Relaxed structures: Ga2PSb

In Ga2PSb, one Sb atom in 8 (site 2 of 2) was replaced by S or Sn. All runs used one cell of 32 atoms, in which the atoms and the lattice relaxed.

Ga2PSb (P3m1), relaxed in r2SCAN+SOC (our DFT code):
{"group": "P3m1", "cell": {"a": 4.089, "c": 13.484}, "sites": [["Ga", "1a", 0, 0, 0.249], ["Ga", "1a", 0, 0, 0.7497], ["Ga", "1c", "2/3", "1/3", 0.5217], ["Ga", "1c", "2/3", "1/3", 0.9778], ["P", "1a", 0, 0, 0.5728], ["P", "1c", "2/3", "1/3", 0.8027], ["Sb", "1a", 0, 0, 0.0542], ["Sb", "1c", "2/3", "1/3", 0.3241]]}

Ga2PSb (P3m1), relaxed in LDA (CP2K):
{"group": "P3m1", "cell": {"a": 4.045, "c": 13.347}, "sites": [["Ga", "1a", 0, 0, 0.2499], ["Ga", "1a", 0, 0, 0.7511], ["Ga", "1c", "2/3", "1/3", 0.0224], ["Ga", "1c", "2/3", "1/3", 0.4782], ["P", "1a", 0, 0, 0.4273], ["P", "1c", "2/3", "1/3", 0.1977], ["Sb", "1a", 0, 0, 0.9458], ["Sb", "1c", "2/3", "1/3", 0.6757]]}

S substituting for Sb (site 2 of 2) in Ga2PSb (P3m1), 1 in 8, relaxed in r2SCAN (our DFT code):
{"group": "P3m1", "cell": {"a": 8.143, "c": 13.4}, "sites": [["Ga", "1a", 0, 0, 0.0254], ["Ga", "1a", 0, 0, 0.478], ["Ga", "1c", "2/3", "1/3", 0.2471], ["Ga", "1c", "2/3", "1/3", 0.7546], ["Ga", "3d", 0.0025, 0.5012, 0.021], ["Ga", "3d", 0.1606, 0.3212, 0.7472], ["Ga", "3d", 0.167, 0.334, 0.2516], ["Ga", "3d", 0.5011, 0.0021, 0.4775], ["P", "1a", 0, 0, 0.2004], ["P", "1c", "2/3", "1/3", 0.4249], ["P", "3d", 0.0012, 0.5006, 0.1975], ["P", "3d", 0.1676, 0.3352, 0.4305], ["S", "1a", 0, 0, 0.6795], ["Sb", "1c", "2/3", "1/3", 0.9491], ["Sb", "3d", 0.1647, 0.3294, 0.9442], ["Sb", "3d", 0.5018, 0.0037, 0.6748]]}

S substituting for Sb (site 2 of 2) in Ga2PSb (P3m1), 1 in 8, relaxed in PBEsol (our DFT code):
{"group": "P3m1", "cell": {"a": 8.118, "c": 13.335}, "sites": [["Ga", "1a", 0, 0, 0.0261], ["Ga", "1a", 0, 0, 0.4794], ["Ga", "1c", "2/3", "1/3", 0.2459], ["Ga", "1c", "2/3", "1/3", 0.756], ["Ga", "3d", 0.0037, 0.5019, 0.0213], ["Ga", "3d", 0.1604, 0.3208, 0.7462], ["Ga", "3d", 0.1669, 0.3338, 0.2519], ["Ga", "3d", 0.5013, 0.0025, 0.4768], ["P", "1a", 0, 0, 0.2014], ["P", "1c", "2/3", "1/3", 0.4242], ["P", "3d", 0.0019, 0.5009, 0.1982], ["P", "3d", 0.1673, 0.3346, 0.4312], ["S", "1a", 0, 0, 0.6778], ["Sb", "1c", "2/3", "1/3", 0.9505], ["Sb", "3d", 0.1644, 0.3287, 0.9436], ["Sb", "3d", 0.5023, 0.0047, 0.6743]]}

S substituting for Sb (site 2 of 2) in Ga2PSb (P3m1), 1 in 8, relaxed in r2SCAN+SOC (our DFT code):
{"group": "P3m1", "cell": {"a": 8.142, "c": 13.401}, "sites": [["Ga", "1a", 0, 0, 0.0253], ["Ga", "1a", 0, 0, 0.4778], ["Ga", "1c", "2/3", "1/3", 0.2471], ["Ga", "1c", "2/3", "1/3", 0.7545], ["Ga", "3d", 0.0023, 0.5012, 0.0211], ["Ga", "3d", 0.1606, 0.3211, 0.7472], ["Ga", "3d", 0.167, 0.334, 0.2516], ["Ga", "3d", 0.501, 0.0021, 0.4775], ["P", "1a", 0, 0, 0.2003], ["P", "1c", "2/3", "1/3", 0.4249], ["P", "3d", 0.0012, 0.5006, 0.1975], ["P", "3d", 0.1676, 0.3352, 0.4304], ["S", "1a", 0, 0, 0.6795], ["Sb", "1c", "2/3", "1/3", 0.9489], ["Sb", "3d", 0.1648, 0.3295, 0.9443], ["Sb", "3d", 0.5018, 0.0035, 0.6748]]}

S substituting for Sb (site 2 of 2) in Ga2PSb (P3m1), 1 in 8, relaxed in HSE06 (VASP):
{"group": "P3m1", "cell": {"a": 8.131, "c": 13.438}, "sites": [["Ga", "1a", 0, 0, 0.0246], ["Ga", "1a", 0, 0, 0.4794], ["Ga", "1c", "2/3", "1/3", 0.2478], ["Ga", "1c", "2/3", "1/3", 0.7545], ["Ga", "3d", 0.0023, 0.5012, 0.0212], ["Ga", "3d", 0.1602, 0.3204, 0.7473], ["Ga", "3d", 0.1668, 0.3337, 0.2515], ["Ga", "3d", 0.5011, 0.0022, 0.4783], ["P", "1a", 0, 0, 0.1996], ["P", "1c", "2/3", "1/3", 0.4252], ["P", "3d", 0.0009, 0.5004, 0.1975], ["P", "3d", 0.1672, 0.3344, 0.4298], ["S", "1a", 0, 0, 0.6778], ["Sb", "1c", "2/3", "1/3", 0.9488], ["Sb", "3d", 0.1651, 0.3302, 0.9439], ["Sb", "3d", 0.5015, 0.003, 0.6752]]}

S substituting for Sb (site 2 of 2) in Ga2PSb (P3m1), 1 in 8, relaxed in LDA (CP2K):
{"group": "P3m1", "cell": {"a": 8.057, "c": 13.237}, "sites": [["Ga", "1a", 0, 0, 0.0253], ["Ga", "1a", 0, 0, 0.4805], ["Ga", "1c", "2/3", "1/3", 0.2463], ["Ga", "1c", "2/3", "1/3", 0.7553], ["Ga", "3d", 0.0032, 0.5016, 0.0207], ["Ga", "3d", 0.1606, 0.3212, 0.7464], ["Ga", "3d", 0.1668, 0.3335, 0.2519], ["Ga", "3d", 0.5012, 0.0024, 0.4774], ["P", "1a", 0, 0, 0.2009], ["P", "1c", "2/3", "1/3", 0.4246], ["P", "3d", 0.0017, 0.5008, 0.1979], ["P", "3d", 0.1673, 0.3345, 0.4312], ["S", "1a", 0, 0, 0.6779], ["Sb", "1c", "2/3", "1/3", 0.9499], ["Sb", "3d", 0.1645, 0.329, 0.9438], ["Sb", "3d", 0.5022, 0.0044, 0.6746]]}

Sn substituting for Sb (site 2 of 2) in Ga2PSb (P3m1), 1 in 8, relaxed in r2SCAN (our DFT code):
{"group": "P3m1", "cell": {"a": 8.136, "c": 13.58}, "sites": [["Ga", "1a", 0, 0, 0.0223], ["Ga", "1a", 0, 0, 0.4813], ["Ga", "1c", "2/3", "1/3", 0.2517], ["Ga", "1c", "2/3", "1/3", 0.7489], ["Ga", "3d", 0.0019, 0.5009, 0.4793], ["Ga", "3d", 0.1636, 0.3273, 0.7535], ["Ga", "3d", 0.167, 0.334, 0.2502], ["Ga", "3d", 0.5009, 0.0019, 0.0228], ["P", "1a", 0, 0, 0.1963], ["P", "1c", "2/3", "1/3", 0.4275], ["P", "3d", 0.1666, 0.3333, 0.4251], ["P", "3d", 0.5005, 0.001, 0.1964], ["Sb", "1c", "2/3", "1/3", 0.9432], ["Sb", "3d", 0.004, 0.502, 0.6762], ["Sb", "3d", 0.1675, 0.3351, 0.9458], ["Sn", "1a", 0, 0, 0.6729]]}

Sn substituting for Sb (site 2 of 2) in Ga2PSb (P3m1), 1 in 8, relaxed in PBEsol (our DFT code):
{"group": "P3m1", "cell": {"a": 8.114, "c": 13.525}, "sites": [["Ga", "1a", 0, 0, 0.0239], ["Ga", "1a", 0, 0, 0.4781], ["Ga", "1c", "2/3", "1/3", 0.2519], ["Ga", "1c", "2/3", "1/3", 0.7484], ["Ga", "3d", 0.0018, 0.5009, 0.4769], ["Ga", "3d", 0.1636, 0.3271, 0.7545], ["Ga", "3d", 0.167, 0.334, 0.2497], ["Ga", "3d", 0.5015, 0.003, 0.0244], ["P", "1a", 0, 0, 0.1978], ["P", "1c", "2/3", "1/3", 0.4283], ["P", "3d", 0.1666, 0.3332, 0.4254], ["P", "3d", 0.5006, 0.0013, 0.198], ["Sb", "1c", "2/3", "1/3", 0.9427], ["Sb", "3d", 0.0046, 0.5023, 0.6748], ["Sb", "3d", 0.1678, 0.3355, 0.9465], ["Sn", "1a", 0, 0, 0.6705]]}

Sn substituting for Sb (site 2 of 2) in Ga2PSb (P3m1), 1 in 8, relaxed in r2SCAN+SOC (our DFT code):
{"group": "P3m1", "cell": {"a": 8.136, "c": 13.574}, "sites": [["Ga", "1a", 0, 0, 0.0224], ["Ga", "1a", 0, 0, 0.4812], ["Ga", "1c", "2/3", "1/3", 0.2517], ["Ga", "1c", "2/3", "1/3", 0.7488], ["Ga", "3d", 0.0018, 0.5009, 0.4791], ["Ga", "3d", 0.1636, 0.3272, 0.7534], ["Ga", "3d", 0.167, 0.334, 0.2503], ["Ga", "3d", 0.5009, 0.0019, 0.0228], ["P", "1a", 0, 0, 0.1964], ["P", "1c", "2/3", "1/3", 0.4276], ["P", "3d", 0.1666, 0.3333, 0.4253], ["P", "3d", 0.5005, 0.001, 0.1965], ["Sb", "1c", "2/3", "1/3", 0.9432], ["Sb", "3d", 0.004, 0.502, 0.6761], ["Sb", "3d", 0.1675, 0.335, 0.9458], ["Sn", "1a", 0, 0, 0.6728]]}

Sn substituting for Sb (site 2 of 2) in Ga2PSb (P3m1), 1 in 8, relaxed in HSE06 (VASP):
{"group": "P3m1", "cell": {"a": 8.143, "c": 13.62}, "sites": [["Ga", "1a", 0, 0, 0.0224], ["Ga", "1a", 0, 0, 0.4805], ["Ga", "1c", "2/3", "1/3", 0.2518], ["Ga", "1c", "2/3", "1/3", 0.749], ["Ga", "3d", 0.0019, 0.5009, 0.4791], ["Ga", "3d", 0.1635, 0.3269, 0.754], ["Ga", "3d", 0.167, 0.334, 0.2501], ["Ga", "3d", 0.501, 0.0019, 0.0228], ["P", "1a", 0, 0, 0.1964], ["P", "1c", "2/3", "1/3", 0.4275], ["P", "3d", 0.1667, 0.3334, 0.425], ["P", "3d", 0.5005, 0.001, 0.1965], ["Sb", "1c", "2/3", "1/3", 0.9433], ["Sb", "3d", 0.0043, 0.5021, 0.676], ["Sb", "3d", 0.1675, 0.335, 0.9461], ["Sn", "1a", 0, 0, 0.672]]}

Sn substituting for Sb (site 2 of 2) in Ga2PSb (P3m1), 1 in 8, relaxed in LDA (CP2K):
{"group": "P3m1", "cell": {"a": 8.053, "c": 13.405}, "sites": [["Ga", "1a", 0, 0, 0.0232], ["Ga", "1a", 0, 0, 0.48], ["Ga", "1c", "2/3", "1/3", 0.2518], ["Ga", "1c", "2/3", "1/3", 0.7485], ["Ga", "3d", 0.0017, 0.5009, 0.4778], ["Ga", "3d", 0.1631, 0.3262, 0.7534], ["Ga", "3d", 0.167, 0.334, 0.25], ["Ga", "3d", 0.5011, 0.0023, 0.0235], ["P", "1a", 0, 0, 0.1975], ["P", "1c", "2/3", "1/3", 0.4284], ["P", "3d", 0.1665, 0.333, 0.4259], ["P", "3d", 0.5006, 0.0011, 0.1976], ["Sb", "1c", "2/3", "1/3", 0.943], ["Sb", "3d", 0.0042, 0.5021, 0.6753], ["Sb", "3d", 0.1676, 0.3351, 0.9459], ["Sn", "1a", 0, 0, 0.6716]]}
